Relaxed structures: CuBiS2

Biaxial strain was applied to CuBiS2 in the (001) plane. Positive strain is tensile. The atoms and the rest of the lattice relaxed, so that the only stress is the imposed one.

CuBiS2 (Pnma), relaxed in PBE (Quantum ESPRESSO) (doubtful):
{"group": "Pnma", "cell": {"a": 6.284, "b": 3.949, "c": 14.434}, "sites": [["Bi", "4c", 0.2391, 0.25, 0.9371], ["Cu", "4c", 0.2367, 0.25, 0.1699], ["S", "4c", 0.1275, 0.75, 0.8191], ["S", "4c", 0.1457, 0.25, 0.5976]]}

CuBiS2 (Pnma), +1.2% biaxial strain in the (001) plane, relaxed in PBE (Quantum ESPRESSO) (doubtful):
{"group": "Pnma", "cell": {"a": 6.359, "b": 3.996, "c": 14.266}, "sites": [["Bi", "4c", 0.2417, 0.25, 0.9379], ["Cu", "4c", 0.2382, 0.25, 0.1703], ["S", "4c", 0.1231, 0.75, 0.8207], ["S", "4c", 0.1434, 0.25, 0.599]]}

CuBiS2 (Pnma), +2.4% biaxial strain in the (001) plane, relaxed in PBE (Quantum ESPRESSO) (doubtful):
{"group": "Pnma", "cell": {"a": 6.435, "b": 4.043, "c": 14.099}, "sites": [["Bi", "4c", 0.2446, 0.25, 0.9386], ["Cu", "4c", 0.2388, 0.25, 0.1705], ["S", "4c", 0.1196, 0.75, 0.8221], ["S", "4c", 0.1419, 0.25, 0.6002]]}

CuBiS2 (Pnma), +3.6% biaxial strain in the (001) plane, relaxed in PBE (Quantum ESPRESSO) (doubtful):
{"group": "Pnma", "cell": {"a": 6.51, "b": 4.09, "c": 13.871}, "sites": [["Bi", "4c", 0.2458, 0.25, 0.9405], ["Cu", "4c", 0.2428, 0.25, 0.1716], ["S", "4c", 0.1128, 0.75, 0.8247], ["S", "4c", 0.1378, 0.25, 0.602]]}

CuBiS2 (Pnma), +3.6% biaxial strain in the (001) plane, other dimensions held, relaxed in PBE (Quantum ESPRESSO) (doubtful):
{"group": "Pnma", "cell": {"a": 6.51, "b": 4.09, "c": 14.43}, "sites": [["Bi", "4c", 0.2432, 0.75, 0.4334], ["Cu", "4c", 0.228, 0.25, 0.1703], ["S", "4c", 0.1298, 0.75, 0.8205], ["S", "4c", 0.1526, 0.25, 0.5997]]}
